Relaxed structures: HgZnSSe

In HgZnSSe, every Zn atom was replaced by Cd or Pb. Each began in the structure of HgZnSSe, and the atoms and the lattice relaxed within its symmetry.

HgZnSSe (P63mc), relaxed in LDA (SIESTA):
{"group": "P6_3mc", "cell": {"a": 4.053, "c": 13.203}, "sites": [["Hg", "2b", "1/3", "2/3", 0.2468], ["S", "2a", 0, 0, 0.1783], ["Se", "2b", "1/3", "2/3", 0.4456], ["Zn", "2a", 0, 0, 0.0043]]}

HgCdSSe (P63mc), relaxed in PBEsol (our DFT code):
{"group": "P6_3mc", "cell": {"a": 4.23, "c": 13.791}, "sites": [["Cd", "2a", 0, 0, 0.0049], ["Hg", "2b", "1/3", "2/3", 0.2447], ["S", "2a", 0, 0, 0.1878], ["Se", "2b", "1/3", "2/3", 0.4376]]}

HgCdSSe (P63mc), relaxed in r2SCAN (our DFT code):
{"group": "P6_3mc", "cell": {"a": 4.269, "c": 13.897}, "sites": [["Cd", "2a", 0, 0, 0.0044], ["Hg", "2b", "1/3", "2/3", 0.2452], ["S", "2a", 0, 0, 0.1876], ["Se", "2b", "1/3", "2/3", 0.4378]]}

HgPbSSe (P63mc), unstable to distortion according to a learned potential, relaxed in HSE06 (our DFT code):
{"group": "P6_3mc", "cell": {"a": 4.227, "c": 16.722}, "sites": [["Hg", "2b", "1/3", "2/3", 0.2447], ["Pb", "2a", 0, 0, 0.0055], ["S", "2a", 0, 0, 0.2071], ["Se", "2b", "1/3", "2/3", 0.4177]]}

HgPbSSe (P63mc), unstable to distortion according to a learned potential, relaxed in PBEsol (our DFT code):
{"group": "P6_3mc", "cell": {"a": 4.201, "c": 16.233}, "sites": [["Hg", "2b", "1/3", "2/3", 0.2454], ["Pb", "2a", 0, 0, 0.0084], ["S", "2a", 0, 0, 0.2043], ["Se", "2b", "1/3", "2/3", 0.4169]]}

HgPbSSe (P63mc), unstable to distortion according to a learned potential, relaxed in r2SCAN (our DFT code):
{"group": "P6_3mc", "cell": {"a": 4.229, "c": 16.595}, "sites": [["Hg", "2b", "1/3", "2/3", 0.2449], ["Pb", "2a", 0, 0, 0.0066], ["S", "2a", 0, 0, 0.206], ["Se", "2b", "1/3", "2/3", 0.4174]]}

HgPbSSe (P63mc), unstable to distortion according to a learned potential, relaxed in LDA (SIESTA):
{"group": "P6_3mc", "cell": {"a": 4.189, "c": 15.971}, "sites": [["Hg", "2b", "1/3", "2/3", 0.2454], ["Pb", "2a", 0, 0, 0.0105], ["S", "2a", 0, 0, 0.2028], ["Se", "2b", "1/3", "2/3", 0.4162]]}

HgCdSSe (P63mc), held on the lattice of HgZnSSe, relaxed in HSE06 (our DFT code):
{"group": "P6_3mc", "cell": {"a": 4.108, "c": 13.409}, "sites": [["Cd", "2a", 0, 0, 0.0051], ["Hg", "2b", "1/3", "2/3", 0.2446], ["S", "2a", 0, 0, 0.1884], ["Se", "2b", "1/3", "2/3", 0.4369]]}

HgCdSSe (P63mc), held on the lattice of HgZnSSe, relaxed in PBEsol (our DFT code):
{"group": "P6_3mc", "cell": {"a": 4.064, "c": 13.289}, "sites": [["Cd", "2a", 0, 0, 0.0057], ["Hg", "2b", "1/3", "2/3", 0.2441], ["S", "2a", 0, 0, 0.1884], ["Se", "2b", "1/3", "2/3", 0.4368]]}

HgCdSSe (P63mc), held on the lattice of HgZnSSe, relaxed in r2SCAN (our DFT code):
{"group": "P6_3mc", "cell": {"a": 4.09, "c": 13.408}, "sites": [["Cd", "2a", 0, 0, 0.0054], ["Hg", "2b", "1/3", "2/3", 0.2448], ["S", "2a", 0, 0, 0.188], ["Se", "2b", "1/3", "2/3", 0.4368]]}
